Relaxed structures from a DFT study of Mo on As's site in As2Se3 (P21/c)

They can include metastable forms and reference structures, such as a clean host or a free molecule. Learned potentials proposed many of the starting structures, and made any amorphous part.

A periodic cell (As23MoSe36, charge -2, atomic moments summing to 1.2 μB), relaxed in r2SCAN+rVV10:
60
Lattice="0 9.9959 0 0.1042 0 12.0943 12.9675 0 0.0064" pbc="T T T"
As 12.6 6.627 0.189
As 3.89 6.724 0.194
As 8.202 6.753 0.179
Se 0.207 8.775 1.073
Se 8.951 8.827 1.137
Se 1.689 1.974 1.201
Se 4.54 8.827 1.174
Se 6.137 2.13 1.479
Se 10.441 2.068 1.486
Se 11.043 5.898 1.939
Se 2.377 5.958 1.886
Se 6.715 5.968 1.96
As 10.529 8.096 2.836
As 6.138 8.126 2.855
As 1.729 8.192 2.856
As 0.346 2.642 3.137
As 4.734 3.075 3.279
As 9.086 3.112 3.264
Se 0.238 0.509 4.117
Se 4.257 0.906 4.22
Se 8.458 0.963 4.217
Se 0.411 7.017 4.555
Se 4.778 7.151 4.629
Se 9.105 7.257 4.638
Se 1.947 3.682 4.739
Se 6.306 3.858 4.949
Se 10.592 3.758 4.992
As 2.549 1.657 5.828
As 7.01 1.752 5.944
As 1.812 8.192 6.186
As 6.172 8.366 6.236
As 10.655 8.395 6.213
As 11.217 1.734 6.281
Se 2.566 6.118 7.155
Se 11.041 6.227 7.215
Se 6.964 6.312 7.287
Se 3.956 2.894 7.506
Se 8.415 3.073 7.635
Se 12.65 2.876 7.693
Se 9.323 9.511 7.935
Se 0.349 8.972 7.961
Se 4.612 9.077 7.95
Mo 10.552 1.89 8.86
As 12.669 6.821 8.892
As 4.069 6.907 8.89
As 8.439 6.989 9.011
As 2.579 1.864 9.221
As 6.84 2.106 9.273
Se 1.912 3.958 10.171
Se 10.583 4.106 10.158
Se 6.31 4.18 10.328
Se 11.304 7.804 10.641
Se 2.607 7.875 10.596
Se 12.323 1.094 10.663
Se 6.924 7.948 10.667
Se 8.644 1.297 10.755
Se 4.247 1.179 10.883
As 0.224 3.063 11.733
As 4.736 3.244 11.988
As 9.196 3.361 11.954

A periodic cell (As23MoSe36, charge -2, atomic moments summing to 2.3 μB), relaxed in r2SCAN+rVV10:
60
Lattice="0 9.9959 0 0.1042 0 12.0943 12.9675 0 0.0064" pbc="T T T"
As 12.585 6.629 0.192
As 3.87 6.729 0.191
As 8.206 6.769 0.185
Se 0.204 8.77 1.086
Se 8.942 8.841 1.15
Se 1.703 1.963 1.185
Se 4.52 8.829 1.175
Se 6.164 2.115 1.473
Se 10.466 2.065 1.479
Se 2.366 5.942 1.882
Se 11.034 5.91 1.947
Se 6.708 5.975 1.951
As 6.124 8.129 2.849
As 10.512 8.1 2.856
As 1.738 8.185 2.862
As 0.381 2.63 3.134
As 4.762 3.051 3.278
As 9.109 3.1 3.265
Se 0.28 0.503 4.13
Se 4.286 0.89 4.229
Se 8.486 0.952 4.216
Se 0.409 7.011 4.558
Se 4.766 7.147 4.621
Se 1.991 3.678 4.728
Se 9.09 7.262 4.654
Se 6.336 3.851 4.946
Se 10.617 3.764 4.982
As 2.561 1.652 5.826
As 7.035 1.755 5.941
As 1.806 8.186 6.193
As 6.157 8.35 6.242
As 10.663 8.387 6.228
As 11.233 1.719 6.26
Se 2.563 6.114 7.162
Se 11.04 6.218 7.229
Se 6.916 6.306 7.289
Se 3.972 2.901 7.502
Se 8.422 3.091 7.624
Se 12.674 2.888 7.65
Se 0.337 8.961 7.961
Se 4.605 9.087 7.958
Se 9.368 9.494 7.97
Mo 10.576 1.935 8.841
As 12.657 6.815 8.911
As 4.05 6.922 8.899
As 8.411 6.992 9.008
As 2.595 1.875 9.216
As 6.844 2.126 9.27
Se 1.915 3.957 10.176
Se 10.592 4.13 10.192
Se 6.326 4.199 10.332
Se 12.329 1.11 10.639
Se 11.29 7.817 10.647
Se 2.587 7.889 10.6
Se 8.665 1.324 10.739
Se 6.919 7.961 10.67
Se 4.266 1.185 10.878
As 0.23 3.07 11.736
As 4.763 3.242 11.991
As 9.212 3.373 11.979

A periodic cell (As23MoSe36, atomic moments summing to 0.9 μB), relaxed in r2SCAN+rVV10:
60
Lattice="0 9.9959 0 0.1042 0 12.0943 12.9675 0 0.0064" pbc="T T T"
As 8.253 6.826 0.145
As 12.598 6.628 0.179
As 3.936 6.753 0.161
Se 0.262 8.748 1.095
Se 4.561 8.849 1.144
Se 8.974 8.88 1.142
Se 1.678 1.991 1.337
Se 6.141 2.142 1.494
Se 10.458 2.095 1.496
Se 2.442 5.938 1.899
Se 11.013 5.911 1.894
Se 6.75 6.012 1.874
As 1.801 8.072 2.837
As 6.155 8.142 2.829
As 10.532 8.087 2.823
As 0.336 2.952 3.137
As 9.077 3.124 3.236
As 4.759 3.1 3.297
Se 12.836 0.811 4.109
Se 8.429 0.972 4.137
Se 4.213 0.938 4.203
Se 0.416 7.002 4.545
Se 4.797 7.116 4.589
Se 9.101 7.154 4.583
Se 1.949 3.762 4.795
Se 10.652 3.74 4.944
Se 6.328 3.89 4.987
As 11.282 1.628 5.936
As 2.573 1.715 5.852
As 7.042 1.785 5.924
As 1.819 8.179 6.185
As 10.638 8.24 6.159
As 6.144 8.364 6.205
Se 2.562 6.107 7.163
Se 11.079 6.142 7.223
Se 7.028 6.379 7.226
Se 3.953 2.867 7.529
Se 12.535 2.703 7.621
Se 8.504 3.002 7.637
Se 0.336 8.952 7.945
Se 4.594 9.079 7.933
Se 9.205 9.335 7.881
As 12.71 6.803 8.888
As 4.068 6.918 8.876
As 8.523 7.203 8.95
Mo 10.677 1.813 9.121
As 2.575 1.852 9.254
As 6.919 2.061 9.272
Se 1.879 3.946 10.189
Se 10.643 4.072 10.172
Se 6.359 4.157 10.269
Se 11.338 7.815 10.627
Se 2.617 7.879 10.593
Se 6.986 8.09 10.621
Se 12.362 1.074 10.776
Se 8.672 1.321 10.846
Se 4.248 1.201 10.907
As 0.281 3.099 11.821
As 4.794 3.276 11.963
As 9.219 3.413 11.997

A periodic cell (As23MoSe36, charge +2, atomic moments summing to 0.9 μB), relaxed in r2SCAN+rVV10:
60
Lattice="0 9.9959 0 0.1042 0 12.0943 12.9675 0 0.0064" pbc="T T T"
As 9.042 3.06 0.013
As 8.122 6.746 0.162
As 3.77 6.799 0.151
As 12.494 6.819 0.167
Se 4.446 8.828 1.223
Se 8.773 8.79 1.191
Se 0.107 8.893 1.173
Se 6.327 2.042 1.425
Se 1.884 2.071 1.389
Se 10.568 2.023 1.521
Se 6.58 5.901 1.863
Se 10.966 5.936 1.873
Se 2.232 5.987 1.864
As 5.997 8.002 2.884
As 10.364 8.038 2.871
As 1.653 8.099 2.873
As 0.563 3.056 3.195
As 4.969 3.126 3.18
As 9.077 3.124 3.196
Se 8.469 0.909 4.022
Se 12.94 0.915 4.151
Se 4.589 0.969 4.305
Se 0.271 7.032 4.582
Se 4.596 6.975 4.595
Se 8.974 6.988 4.593
Se 2.245 3.8 4.799
Se 6.526 3.834 4.894
Se 10.666 3.777 4.877
As 6.924 1.591 5.715
As 11.215 1.606 5.713
As 2.829 1.773 5.909
As 10.403 8.145 6.212
As 1.676 8.227 6.203
As 6.027 8.15 6.198
Se 2.327 6.171 7.246
Se 6.695 6.131 7.285
Se 11.049 6.111 7.289
Se 12.478 2.583 7.581
Se 8.741 2.876 7.619
Se 4.182 2.95 7.56
Se 4.537 9.04 7.909
Se 8.826 9.027 7.884
Se 0.174 9.073 7.929
As 3.88 6.949 8.927
As 8.254 6.941 8.944
As 12.611 6.961 8.95
As 7.12 1.909 9.146
As 2.777 1.901 9.27
Mo 10.806 2.482 9.355
Se 2.124 4.037 10.191
Se 6.629 4.009 10.203
Se 10.6 4.466 10.532
Se 9.033 1.124 10.612
Se 2.493 8.023 10.627
Se 6.84 7.964 10.649
Se 11.17 7.977 10.64
Se 12.473 1.379 10.835
Se 4.378 1.166 10.924
As 0.597 3.277 11.896
As 5.021 3.26 11.893

A periodic cell (As23MoSe36, charge +1, atomic moments summing to 1.7 μB), relaxed in r2SCAN+rVV10:
60
Lattice="0 9.9959 0 0.1042 0 12.0943 12.9675 0 0.0064" pbc="T T T"
As 12.387 6.843 0.136
As 3.692 6.775 0.183
As 8.101 6.807 0.193
Se 4.377 8.807 1.234
Se 0.037 8.879 1.229
Se 8.688 8.864 1.248
Se 10.605 2.154 1.296
Se 2.103 2.06 1.465
Se 6.281 2.041 1.552
Se 10.84 5.973 1.806
Se 6.566 5.92 1.893
Se 2.162 5.954 1.897
As 5.933 8.014 2.912
As 1.585 8.07 2.903
As 10.283 8.063 2.887
As 9.231 3.182 2.969
As 0.56 2.913 3.218
As 4.938 3.063 3.337
Se 4.267 0.916 4.219
Se 9.095 1.037 4.176
Se 12.677 0.901 4.265
Se 10.918 4.098 4.545
Se 0.19 7.033 4.617
Se 4.557 6.969 4.635
Se 8.868 7.07 4.617
Se 2.048 3.784 4.893
Se 6.632 3.697 4.969
As 7.309 1.567 5.812
Mo 11.006 2.101 5.78
As 2.728 1.732 5.922
As 5.984 8.168 6.229
As 1.592 8.254 6.211
As 10.278 8.233 6.258
Se 8.96 2.468 7.337
Se 6.587 6.127 7.314
Se 2.262 6.212 7.275
Se 10.943 6.161 7.257
Se 12.69 2.871 7.502
Se 4.172 2.981 7.472
Se 0.071 9.081 7.927
Se 4.446 9.099 7.91
Se 8.752 9.025 7.992
As 3.83 7.003 8.944
As 12.491 6.957 8.946
As 8.179 6.896 8.965
As 2.837 2 9.226
As 11.407 1.916 9.327
As 6.829 1.908 9.412
Se 10.764 4.085 10.173
Se 2.345 4.098 10.279
Se 6.483 4.148 10.258
Se 11.081 8.035 10.631
Se 2.434 8.034 10.668
Se 6.773 7.956 10.664
Se 4.637 1.222 10.793
Se 0.115 1.259 10.944
Se 8.483 1.198 10.982
As 9.2 3.345 11.854
As 0.776 3.303 11.979
As 5.01 3.295 12.06

A periodic cell (As23MoSe36, atomic moments summing to 2.6 μB), relaxed in r2SCAN+rVV10:
60
Lattice="0 9.9959 0 0.1042 0 12.0943 12.9675 0 0.0064" pbc="T T T"
As 3.76 6.738 0.193
As 8.153 6.757 0.205
As 12.443 6.756 0.182
Se 0.117 8.838 1.174
Se 4.439 8.81 1.182
Se 8.76 8.845 1.196
Se 6.269 2.044 1.439
Se 10.632 2.1 1.398
Se 1.974 2.075 1.473
Se 6.63 5.926 1.924
Se 2.239 5.952 1.925
Se 10.918 5.983 1.925
As 1.652 8.097 2.885
As 5.994 8.054 2.872
As 10.386 8.149 2.857
As 9.219 3.145 3.089
As 0.455 2.987 3.195
As 4.869 3.068 3.165
Se 4.276 0.942 4.139
Se 12.7 0.893 4.163
Se 8.836 0.974 4.221
Se 4.6 7.027 4.597
Se 0.231 7.09 4.602
Se 8.987 7.239 4.639
Se 6.501 3.792 4.83
Se 10.7 3.886 4.809
Se 2.024 3.786 4.856
Mo 10.934 1.637 5.834
As 7.104 1.722 5.835
As 2.727 1.742 5.863
As 6 8.235 6.204
As 1.661 8.266 6.215
As 10.372 8.411 6.283
Se 2.316 6.187 7.222
Se 6.676 6.184 7.24
Se 11.045 6.276 7.199
Se 12.656 2.708 7.408
Se 8.672 2.796 7.395
Se 4.165 2.951 7.445
Se 4.486 9.045 7.934
Se 0.212 9.069 8.002
Se 8.798 9.06 8.006
As 3.875 6.925 8.92
As 8.237 6.902 8.941
As 12.58 6.919 8.951
As 7.143 1.867 9.206
As 2.796 1.963 9.209
As 11.414 1.847 9.256
Se 6.565 4.036 10.121
Se 10.805 4.02 10.137
Se 2.244 4.089 10.205
Se 6.825 7.902 10.663
Se 11.148 7.946 10.654
Se 2.489 7.953 10.653
Se 4.411 1.178 10.85
Se 0.097 1.19 10.913
Se 8.621 1.171 10.95
As 0.704 3.266 11.916
As 5.027 3.25 11.875
As 9.294 3.285 11.888

A periodic cell (As23MoSe36, atomic moments summing to 2.6 μB), relaxed in r2SCAN+rVV10:
60
Lattice="0 9.9959 0 0.1042 0 12.0943 12.9675 0 0.0064" pbc="T T T"
As 3.756 6.758 0.14
As 12.423 6.754 0.141
As 8.135 6.757 0.162
Se 0.093 8.817 1.173
Se 4.423 8.806 1.182
Se 8.755 8.818 1.2
Se 10.645 2.032 1.435
Se 1.965 2.021 1.522
Se 6.26 2.004 1.477
Se 2.244 5.939 1.87
Se 6.591 5.924 1.867
Se 10.903 5.923 1.861
As 5.981 8.035 2.865
As 1.641 8.06 2.864
As 10.345 8.053 2.858
As 9.244 3.076 3.121
As 0.446 2.977 3.222
As 4.872 3.044 3.203
Se 4.266 0.93 4.194
Se 12.695 0.886 4.234
Se 8.909 0.931 4.323
Se 0.236 7.029 4.58
Se 4.59 7.003 4.585
Se 8.932 7.095 4.596
Se 6.525 3.769 4.845
Se 10.742 3.902 4.797
Se 2.014 3.792 4.875
As 7.145 1.715 5.877
Mo 10.986 1.718 5.922
As 2.728 1.766 5.91
As 5.998 8.214 6.184
As 10.361 8.242 6.222
As 1.629 8.264 6.177
Se 2.298 6.206 7.218
Se 6.655 6.167 7.239
Se 11.035 6.157 7.224
Se 8.696 2.823 7.428
Se 12.689 2.81 7.484
Se 4.17 2.985 7.473
Se 8.834 9.048 7.939
Se 0.124 9.079 7.921
Se 4.485 9.082 7.889
As 8.229 6.915 8.914
As 12.564 6.936 8.928
As 3.867 6.971 8.892
As 7.156 1.876 9.233
As 2.796 1.986 9.225
As 11.419 1.886 9.293
Se 6.604 4.04 10.174
Se 10.793 4.035 10.215
Se 2.26 4.089 10.273
Se 6.828 7.939 10.628
Se 2.48 7.995 10.621
Se 11.127 7.962 10.625
Se 4.42 1.185 10.85
Se 0.103 1.189 10.932
Se 8.627 1.144 10.967
As 5.046 3.234 11.909
As 9.295 3.241 11.948
As 0.71 3.244 11.973

A periodic cell (As23MoSe36, charge -1, atomic moments summing to 1.7 μB), relaxed in r2SCAN+rVV10:
60
Lattice="0 9.9959 0 0.1042 0 12.0943 12.9675 0 0.0064" pbc="T T T"
As 4.753 3.152 0.026
As 9.195 3.245 0.031
As 3.661 6.807 0.148
As 12.331 6.884 0.086
As 8.006 6.755 0.176
Se 2.288 1.96 1.236
Se 4.381 8.825 1.213
Se 12.859 8.928 1.223
Se 8.602 8.789 1.29
Se 6.239 1.974 1.535
Se 10.655 2.031 1.563
Se 10.827 5.913 1.712
Se 6.441 5.859 1.851
Se 2.095 6.043 1.851
As 1.543 8.205 2.819
As 10.166 7.917 2.918
As 5.892 7.954 2.903
As 0.525 3.026 3.184
As 4.904 2.943 3.326
As 9.769 3.26 3.499
Se 4.225 0.815 4.237
Se 12.793 0.971 4.174
Se 11.644 4.264 4.578
Se 8.799 6.745 4.587
Se 4.465 6.954 4.614
Se 0.222 7.168 4.578
Se 9.056 0.464 4.685
Se 2.147 3.823 4.822
Se 6.637 3.505 4.885
Mo 10.814 2.098 5.547
As 2.666 1.75 5.875
As 7.29 1.473 6.02
As 10.152 8.017 6.202
As 5.965 8.089 6.197
As 1.535 8.356 6.238
Se 8.911 2.811 7.19
Se 6.488 6.033 7.304
Se 2.179 6.277 7.254
Se 12.561 2.739 7.414
Se 4.195 2.965 7.401
Se 10.762 5.977 7.372
Se 12.811 9.061 7.847
Se 8.65 8.912 7.915
Se 4.464 9.076 7.879
As 12.347 6.929 8.91
As 3.774 7.007 8.92
As 8.099 6.812 8.955
As 2.878 2 9.167
As 11.339 1.917 9.282
As 6.931 2.04 9.484
Se 2.368 4.084 10.205
Se 10.792 4.037 10.367
Se 6.506 4.19 10.395
Se 10.97 8.037 10.601
Se 2.416 8.081 10.637
Se 4.711 1.179 10.7
Se 6.717 7.942 10.65
Se 0.139 1.217 10.819
Se 8.544 1.195 11.054
As 0.845 3.193 11.939

A periodic cell (As23MoSe36, charge -2, atomic moments summing to 1.1 μB), relaxed in r2SCAN+rVV10:
60
Lattice="0 9.9959 0 0.1042 0 12.0943 12.9675 0 0.0064" pbc="T T T"
As 9.289 3.268 0.01
As 3.65 6.809 0.123
As 7.986 6.767 0.144
As 12.329 6.908 0.068
Se 4.366 8.847 1.17
Se 8.588 8.811 1.249
Se 12.864 8.965 1.182
Se 2.145 1.973 1.297
Se 6.234 1.961 1.424
Se 10.757 2.072 1.541
Se 10.837 5.957 1.712
Se 6.428 5.878 1.822
Se 2.08 6.076 1.828
As 1.532 8.253 2.793
As 5.879 7.987 2.86
As 10.153 7.974 2.887
As 0.565 3.029 3.098
As 4.876 2.933 3.187
As 9.811 3.287 3.481
Se 12.822 0.992 4.139
Se 4.238 0.836 4.201
Se 0.206 7.208 4.545
Se 11.633 4.291 4.599
Se 8.798 6.805 4.564
Se 4.452 6.984 4.569
Se 9.04 0.51 4.653
Se 6.605 3.578 4.731
Se 2.186 3.843 4.747
Mo 10.837 2.11 5.524
As 7.284 1.618 5.946
As 2.699 1.806 5.853
As 5.941 8.133 6.158
As 10.144 8.088 6.168
As 1.534 8.388 6.206
Se 8.951 3.026 6.969
Se 2.151 6.285 7.198
Se 6.49 6.074 7.259
Se 10.787 6.05 7.336
Se 12.584 2.814 7.356
Se 4.218 2.982 7.396
Se 12.827 9.119 7.82
Se 8.619 8.951 7.874
Se 4.458 9.068 7.867
As 8.089 6.848 8.924
As 3.751 6.982 8.873
As 12.36 6.987 8.889
As 2.825 2.009 9.143
As 11.339 2.005 9.207
As 7.207 2.053 9.363
Se 2.305 4.112 10.182
Se 6.539 4.105 10.33
Se 10.823 4.121 10.305
Se 6.707 7.965 10.619
Se 2.397 8.053 10.594
Se 10.972 8.075 10.583
Se 4.461 1.172 10.731
Se 0.103 1.236 10.759
Se 8.665 1.22 11.066
As 0.789 3.205 11.918
As 4.885 3.169 11.973

A periodic cell (As23MoSe36, charge -3), relaxed in r2SCAN+rVV10:
60
Lattice="0 9.9959 0 0.1042 0 12.0943 12.9675 0 0.0064" pbc="T T T"
As 3.861 6.649 0.27
As 8.265 6.743 0.264
As 12.466 6.786 0.261
Se 4.535 8.738 1.227
Se 0.314 8.865 1.172
Se 8.716 8.908 1.202
Se 6.248 1.99 1.433
Se 10.632 2.224 1.381
Se 1.854 2.099 1.574
Se 2.29 5.911 1.989
Se 6.756 5.907 2.018
Se 10.961 6.161 2.09
As 10.459 8.411 2.842
As 6.092 8.032 2.941
As 9.165 3.342 3.014
As 1.707 8.055 2.977
As 4.737 2.97 3.105
As 0.427 3.106 3.248
Se 4.21 0.843 4.115
Se 12.489 1.052 4.205
Se 8.865 1.163 4.152
Se 4.69 6.995 4.655
Se 0.199 7.173 4.689
Se 6.296 3.762 4.803
Se 9.255 7.784 4.816
Se 2.12 3.775 4.86
Se 10.423 4.018 4.933
As 7.038 1.685 5.713
As 2.676 1.687 5.87
Mo 10.83 1.711 5.969
As 1.728 8.239 6.316
As 6.137 8.169 6.275
As 10.436 9.312 6.418
Se 2.419 6.101 7.231
Se 6.861 6.089 7.223
Se 12.805 2.651 7.25
Se 8.569 2.81 7.278
Se 11.08 6.244 7.304
Se 4.12 2.797 7.5
Se 4.62 8.941 8.018
Se 8.635 9.148 8.075
Se 0.45 8.974 8.182
As 11.244 1.791 8.701
As 3.98 6.79 8.931
As 8.469 6.876 8.881
As 12.566 6.744 8.974
As 7.143 1.788 9.146
As 2.657 1.845 9.272
Se 10.655 4.009 9.867
Se 6.487 3.955 10.089
Se 2.222 4.006 10.227
Se 6.897 7.717 10.69
Se 2.606 7.816 10.68
Se 11.191 7.907 10.709
Se 4.309 1.077 10.893
Se 13.059 1.103 10.879
Se 8.644 1.153 10.883
As 9.336 3.303 11.74
As 4.986 3.161 11.843
As 0.563 3.126 11.866

A periodic cell (As47MoSe72, charge +2, atomic moments summing to 0.9 μB), relaxed in r2SCAN+rVV10:
120
Lattice="0.1042 9.9959 12.0943 -0.1042 9.9959 -12.0943 -12.9675 9.9959 -0.0064" pbc="T T T"
Se -2.498 12.047 -10.718
Se -6.454 15.897 -10.265
As -11.381 18.016 -9.237
As -3.959 13.014 -9.093
Se -0.65 11.041 -7.881
Se -4.152 10.973 -7.731
Se -2.304 14.245 -7.534
Se -12.791 16.999 -7.52
Se -8.446 16.968 -7.516
Se -6.557 13.793 -7.243
Mo -2.294 12.246 -6.398
As -5.979 11.76 -6.152
As -10.36 21.694 -6.187
As -2.696 8.254 -5.884
As -11.382 18.216 -5.926
As -7.049 18.202 -5.924
Se -2.079 6.194 -4.852
Se -10.731 16.171 -4.862
Se -4.315 12.85 -4.768
Se -2.108 16.145 -4.841
Se -6.392 16.173 -4.827
Se -0.661 12.523 -4.651
Se -8.915 12.965 -4.621
Se -8.965 22.935 -4.607
Se -4.24 9.097 -4.176
Se -12.865 19.058 -4.191
Se -8.556 19.074 -4.208
Se -4.206 19.079 -4.203
As -4.846 6.976 -3.197
As -0.488 6.952 -3.194
As -0.498 16.947 -3.185
As -9.159 16.967 -3.203
As -4.814 16.986 -3.174
As -10.246 11.939 -2.874
As -6.035 21.958 -2.877
As -10.338 21.96 -2.841
As -6.165 11.921 -2.7
As -1.921 11.848 -2.643
Se -2.255 4.11 -1.915
Se -10.928 24.083 -1.868
Se -10.839 14.024 -1.83
Se -2.399 14.057 -1.827
Se -6.557 14.157 -1.849
Se -6.26 7.995 -1.478
Se -1.899 8.008 -1.495
Se -10.564 17.988 -1.481
Se -6.228 18.007 -1.46
Se -1.908 17.966 -1.469
Se -8.435 11.215 -1.327
Se -0.127 1.181 -1.186
Se -0.136 11.189 -1.168
Se -8.746 21.197 -1.174
Se -4.441 21.198 -1.204
Se -4.596 11.187 -1.057
As -3.819 3.311 -0.247
As -12.431 13.225 -0.151
As -8.108 23.266 -0.15
As -8.045 13.294 -0.102
As -3.891 13.287 -0.055
As -12.442 23.253 -0.143
As -4.838 6.78 0.113
As -0.493 6.8 0.092
As -0.513 16.748 0.142
As -9.179 16.755 0.118
As -4.826 16.793 0.147
As -9.185 26.743 0.124
Se -8.528 8.796 1.183
Se -4.228 8.822 1.2
Se -12.848 18.822 1.192
Se -8.544 18.795 1.19
Se -4.167 18.831 1.205
Se -12.85 28.803 1.192
Se -11.033 22.027 1.439
Se -11.084 11.997 1.493
Se -6.72 12.041 1.515
Se -2.444 12.047 1.479
Se -6.659 22.046 1.461
Se -2.06 5.942 1.761
Se -10.689 15.899 1.839
Se -6.333 15.912 1.863
Se -2.027 15.897 1.861
Se -10.683 25.9 1.855
As -6.955 8.006 2.848
As -2.619 8.037 2.823
As -11.264 18.014 2.841
As -6.963 18.019 2.851
As -2.587 18.017 2.857
As -12.491 13.005 3.205
As -3.815 13.035 3.248
As -8.16 13.053 3.232
As -12.434 23.023 3.178
As -8.088 23.032 3.199
Se -8.757 10.903 4.166
Se -4.405 10.899 4.199
Se -0.046 10.905 4.175
Se -8.658 20.899 4.166
Se -4.039 7.03 4.566
Se -12.678 17 4.562
Se -8.359 17.007 4.581
Se -4.006 17.054 4.602
Se -10.837 23.784 4.841
Se -10.963 13.755 4.901
Se -6.578 13.792 4.895
Se -2.192 13.782 4.88
As -5.922 11.725 5.917
As -1.553 11.722 5.913
As -10.216 21.715 5.868
As -2.602 8.214 6.171
As -11.286 18.222 6.167
As -6.961 18.24 6.171
Se -10.637 16.18 7.234
Se -6.325 16.201 7.237
Se -0.126 12.937 7.506
Se -4.513 12.973 7.497
Se -12.805 19.059 7.889
Se -8.49 19.097 7.89
As -9.071 16.982 8.905
As -1.574 11.963 9.218
Se -6.517 14.093 10.202
Se -10.472 18.001 10.633

A periodic cell (As47MoSe72, charge +3), relaxed in r2SCAN+rVV10:
120
Lattice="0.1042 9.9959 12.0943 -0.1042 9.9959 -12.0943 -12.9675 9.9959 -0.0064" pbc="T T T"
Se -2.514 12.069 -10.743
Se -6.458 15.906 -10.271
As -11.376 18.013 -9.24
As -3.913 13.072 -9.111
Se -0.653 11.013 -7.877
Se -4.067 11.012 -7.787
Se -2.127 14.306 -7.56
Se -8.436 16.95 -7.519
Se -12.78 16.991 -7.525
Se -6.539 13.764 -7.22
Mo -2.176 12.317 -6.427
As -5.918 11.702 -6.204
As -10.402 21.695 -6.17
As -2.714 8.244 -5.9
As -11.365 18.206 -5.936
As -7.042 18.175 -5.919
Se -2.066 6.202 -4.859
Se -4.177 12.75 -4.891
Se -10.73 16.165 -4.862
Se -2.098 16.148 -4.843
Se -6.378 16.151 -4.816
Se -0.722 12.755 -4.63
Se -8.951 12.97 -4.641
Se -9.01 22.93 -4.589
Se -4.251 9.091 -4.191
Se -12.858 19.098 -4.226
Se -8.557 19.066 -4.223
Se -4.213 19.079 -4.217
As -4.847 6.976 -3.199
As -0.489 7.001 -3.207
As -9.162 16.971 -3.202
As -4.811 16.992 -3.17
As -0.492 16.954 -3.184
As -10.276 11.948 -2.908
As -6.028 21.954 -2.877
As -10.363 21.966 -2.81
As -1.963 11.832 -2.602
As -6.32 11.992 -2.637
Se -2.234 4.109 -1.943
Se -10.97 24.092 -1.853
Se -10.836 14.014 -1.836
Se -2.421 14.053 -1.805
Se -6.667 14.206 -1.742
Se -6.262 7.997 -1.485
Se -1.907 8.031 -1.503
Se -10.564 18.001 -1.485
Se -6.219 18.031 -1.464
Se -1.907 17.968 -1.474
Se -8.388 11.208 -1.358
Se -0.15 1.156 -1.19
Se -0.184 11.198 -1.151
Se -8.763 21.2 -1.163
Se -4.445 21.21 -1.199
Se -4.652 11.19 -1.076
As -3.816 3.338 -0.286
As -12.432 13.196 -0.168
As -12.465 23.269 -0.12
As -8.082 23.271 -0.146
As -8.123 13.278 0.001
As -3.925 13.274 -0.042
As -4.844 6.791 0.112
As -0.486 6.823 0.078
As -9.183 16.762 0.113
As -4.826 16.806 0.14
As -0.517 16.752 0.145
As -9.179 26.763 0.12
Se -8.516 8.811 1.187
Se -4.214 8.831 1.192
Se -12.846 18.835 1.192
Se -8.541 18.799 1.184
Se -4.159 18.835 1.21
Se -12.842 28.801 1.188
Se -11.033 22.043 1.438
Se -11.04 11.973 1.468
Se -2.471 12.036 1.476
Se -6.644 22.048 1.468
Se -6.734 12.044 1.566
Se -2.068 5.944 1.73
Se -10.704 15.905 1.827
Se -10.681 25.905 1.838
Se -6.34 15.92 1.85
Se -2.039 15.889 1.851
As -2.62 8.027 2.82
As -11.264 18.019 2.839
As -6.948 8.008 2.858
As -6.968 18.018 2.851
As -2.591 18.002 2.863
As -12.478 12.982 3.151
As -12.443 23.028 3.174
As -8.07 23.033 3.209
As -3.817 13.046 3.263
As -8.176 13.05 3.282
Se -8.783 10.899 4.211
Se -4.405 10.907 4.209
Se -0.037 10.902 4.164
Se -8.648 20.895 4.161
Se -4.026 7.004 4.564
Se -12.677 17.009 4.561
Se -8.359 17.003 4.579
Se -4.021 17.035 4.592
Se -10.847 23.784 4.836
Se -11.004 13.751 4.884
Se -6.596 13.788 4.933
Se -2.194 13.783 4.891
As -10.232 21.702 5.837
As -5.915 11.715 5.935
As -1.538 11.714 5.904
As -2.603 8.211 6.168
As -11.28 18.22 6.169
As -6.948 18.229 6.164
Se -10.613 16.18 7.227
Se -6.319 16.191 7.234
Se -0.11 12.927 7.504
Se -4.511 12.961 7.506
Se -12.806 19.062 7.88
Se -8.489 19.108 7.87
As -9.058 16.999 8.905
As -1.574 11.953 9.2
Se -6.5 14.092 10.203
Se -10.465 18.022 10.625
